Relaxed structures: BeO

Hydrostatic pressure was applied to BeO. The atoms and the lattice relaxed at each pressure.

BeO (Pm-3n), relaxed in r2SCAN (VASP):
{"group": "Pm-3n", "cell": {"a": 4.649}, "sites": [["Be", "6c", 0, 0.5, 0.25], ["O", "6d", 0, 0.25, 0.5]]}

BeO (Pm-3n), relaxed in PBEsol (VASP):
{"group": "Pm-3n", "cell": {"a": 4.654}, "sites": [["Be", "6c", 0, 0.5, 0.25], ["O", "6d", 0, 0.25, 0.5]]}

BeO (Pm-3n), relaxed in PBEsol+D3(BJ) (GPAW):
{"group": "Pm-3n", "cell": {"a": 4.66}, "sites": [["Be", "6c", 0, 0.5, 0.25], ["O", "6d", 0, 0.25, 0.5]]}

BeO (Pm-3n), relaxed in r2SCAN+D4 (VASP):
{"group": "Pm-3n", "cell": {"a": 4.642}, "sites": [["Be", "6c", 0, 0.5, 0.25], ["O", "6d", 0, 0.25, 0.5]]}

BeO (Pm-3n), at 5 GPa, relaxed in r2SCAN (VASP):
{"group": "Pm-3n", "cell": {"a": 4.607}, "sites": [["Be", "6c", 0, 0.5, 0.25], ["O", "6d", 0, 0.25, 0.5]]}

BeO (Pm-3n), at 5 GPa, relaxed in PBEsol (VASP):
{"group": "Pm-3n", "cell": {"a": 4.612}, "sites": [["Be", "6c", 0, 0.5, 0.25], ["O", "6d", 0, 0.25, 0.5]]}

BeO (Pm-3n), at 5 GPa, relaxed in PBEsol+D3(BJ) (GPAW):
{"group": "Pm-3n", "cell": {"a": 4.618}, "sites": [["Be", "6c", 0, 0.5, 0.25], ["O", "6d", 0, 0.25, 0.5]]}

BeO (Pm-3n), at 5 GPa, relaxed in r2SCAN+D4 (VASP):
{"group": "Pm-3n", "cell": {"a": 4.595}, "sites": [["Be", "6c", 0, 0.5, 0.25], ["O", "6d", 0, 0.25, 0.5]]}

BeO (Pm-3n), at 10 GPa, relaxed in r2SCAN (VASP):
{"group": "Pm-3n", "cell": {"a": 4.57}, "sites": [["Be", "6c", 0, 0.5, 0.25], ["O", "6d", 0, 0.25, 0.5]]}

BeO (Pm-3n), at 10 GPa, relaxed in PBEsol (VASP):
{"group": "Pm-3n", "cell": {"a": 4.573}, "sites": [["Be", "6c", 0, 0.5, 0.25], ["O", "6d", 0, 0.25, 0.5]]}

BeO (Pm-3n), at 10 GPa, relaxed in PBEsol+D3(BJ) (GPAW):
{"group": "Pm-3n", "cell": {"a": 4.581}, "sites": [["Be", "6c", 0, 0.5, 0.25], ["O", "6d", 0, 0.25, 0.5]]}

BeO (Pm-3n), at 10 GPa, relaxed in r2SCAN+D4 (VASP):
{"group": "Pm-3n", "cell": {"a": 4.558}, "sites": [["Be", "6c", 0, 0.5, 0.25], ["O", "6d", 0, 0.25, 0.5]]}

BeO (Pm-3n), at 15 GPa, relaxed in r2SCAN (VASP):
{"group": "Pm-3n", "cell": {"a": 4.535}, "sites": [["Be", "6c", 0, 0.5, 0.25], ["O", "6d", 0, 0.25, 0.5]]}

BeO (Pm-3n), at 15 GPa, relaxed in PBEsol (VASP):
{"group": "Pm-3n", "cell": {"a": 4.539}, "sites": [["Be", "6c", 0, 0.5, 0.25], ["O", "6d", 0, 0.25, 0.5]]}

BeO (Pm-3n), at 15 GPa, relaxed in PBEsol+D3(BJ) (GPAW):
{"group": "Pm-3n", "cell": {"a": 4.547}, "sites": [["Be", "6c", 0, 0.5, 0.25], ["O", "6d", 0, 0.25, 0.5]]}

BeO (Pm-3n), at 15 GPa, relaxed in r2SCAN+D4 (VASP):
{"group": "Pm-3n", "cell": {"a": 4.524}, "sites": [["Be", "6c", 0, 0.5, 0.25], ["O", "6d", 0, 0.25, 0.5]]}
